Relaxed structures: Hf2TiN3

The amount of Zr in Hf2TiN3 was varied, by putting it in place of one Hf atom (site 1 of 2) in cells of 24 and 12 atoms. In each cell the atoms and the lattice relaxed.

Hf2TiN3 (P21/m), relaxed in HSE06:
{"group": "P2_1/m", "cell": {"a": 5.433, "b": 3.138, "c": 7.666, "beta": 90.14}, "sites": [["Hf", "2e", 0.2449, 0.25, 0.0046], ["Hf", "2e", 0.4117, 0.75, 0.6642], ["N", "2e", 0.0807, 0.75, 0.8281], ["N", "2e", 0.2436, 0.25, 0.4964], ["N", "2e", 0.4151, 0.75, 0.1694], ["Ti", "2e", 0.079, 0.75, 0.3421]]}

Zr substituting for Hf (site 1 of 2) in Hf2TiN3 (P21/m), 12.5% Zr, relaxed in r2SCAN:
24
Lattice="-5.449 3.1517 0.0096 5.449 3.1517 -0.0096 0.0136 3.1517 -7.6936" pbc="T T T"
Hf 1.346 3.941 -7.661
Hf 1.346 7.089 -7.661
N -0.418 3.914 -6.358
N -3.199 5.515 -6.368
N 2.277 5.515 -6.397
N -0.418 7.117 -6.358
Ti 0.437 2.364 -5.065
Hf -2.23 3.94 -5.112
Ti 0.436 5.515 -5.079
Hf -2.23 7.09 -5.112
N 1.343 3.943 -3.872
N 1.343 7.088 -3.872
N -1.332 2.364 -3.823
N -1.325 5.515 -3.825
Hf 2.25 2.364 -2.592
Ti -0.432 3.934 -2.618
Hf 2.25 5.515 -2.583
Ti -0.432 7.097 -2.618
N 0.47 2.364 -1.334
N 3.174 3.921 -1.323
N -2.275 3.958 -1.314
N 0.448 5.515 -1.316
Zr -1.332 2.364 -0.028
Hf -1.334 5.515 -0.035

Zr substituting for Hf (site 1 of 2) in Hf2TiN3 (P21/m), 12.5% Zr, relaxed in PBEsol:
24
Lattice="-5.4115 3.1316 0.0089 5.4115 3.1316 -0.0089 0.0125 3.1316 -7.6477" pbc="T T T"
Hf 1.34 3.915 -7.625
Hf 1.34 7.045 -7.625
N 2.251 5.48 -6.352
N -0.411 3.894 -6.313
N -3.182 5.48 -6.327
N -0.411 7.066 -6.313
Hf -2.22 3.915 -5.078
Ti 0.436 5.48 -5.054
Hf -2.22 7.046 -5.078
Ti 0.437 2.349 -5.044
N 1.317 3.918 -3.852
N 1.317 7.043 -3.852
N -1.307 2.349 -3.796
N -1.301 5.48 -3.798
Hf 2.237 2.349 -2.58
Ti -0.431 3.91 -2.594
Hf 2.238 5.48 -2.571
Ti -0.431 7.05 -2.594
N 0.455 2.349 -1.333
N -2.249 3.93 -1.309
N 3.163 3.899 -1.318
N 0.436 5.48 -1.319
Zr -1.327 2.349 -0.019
Hf -1.328 5.48 -0.025

Zr substituting for Hf (site 1 of 2) in Hf2TiN3 (P21/m), 25% Zr, relaxed in r2SCAN:
12
Lattice="0 -3.1539 0 -5.4527 0 0.0066 0.0093 0 -7.7048" pbc="T T T"
Hf -4.109 -2.365 -7.668
N -3.205 -0.788 -6.379
N -0.407 -2.365 -6.347
Hf -2.234 -2.365 -5.123
Ti -5.02 -0.788 -5.078
N -4.113 -2.365 -3.869
N -1.329 -0.788 -3.835
Ti -0.438 -2.365 -2.613
Hf -3.199 -0.788 -2.586
N -2.289 -2.365 -1.335
N -4.982 -0.788 -1.327
Zr -1.335 -0.788 -0.029

Zr substituting for Hf (site 1 of 2) in Hf2TiN3 (P21/m), 25% Zr, relaxed in PBEsol:
12
Lattice="0 -3.1339 0 -5.4141 0 0.0065 0.0092 0 -7.6568" pbc="T T T"
Hf -4.076 -2.35 -7.63
N -0.401 -2.35 -6.305
N -3.188 -0.783 -6.336
Hf -2.223 -2.35 -5.087
Ti -4.98 -0.783 -5.053
N -4.1 -2.35 -3.848
N -1.304 -0.783 -3.806
Ti -0.436 -2.35 -2.592
Hf -3.173 -0.783 -2.574
N -2.259 -2.35 -1.327
N -4.96 -0.783 -1.327
Zr -1.33 -0.783 -0.019

Zr substituting for Hf (site 1 of 2) in Hf2TiN3 (P21/m), 25% Zr, relaxed in HSE06:
12
Lattice="0 -3.1399 0 -5.4349 0 0.0065 0.0092 0 -7.6845" pbc="T T T"
Hf -4.095 -2.355 -7.65
N -3.195 -0.785 -6.363
N -0.404 -2.355 -6.329
Hf -2.227 -2.355 -5.106
Ti -5.007 -0.785 -5.064
N -4.111 -2.355 -3.864
N -1.314 -0.785 -3.819
Ti -0.436 -2.355 -2.611
Hf -3.186 -0.785 -2.579
N -2.273 -2.355 -1.328
N -4.975 -0.785 -1.328
Zr -1.33 -0.785 -0.026
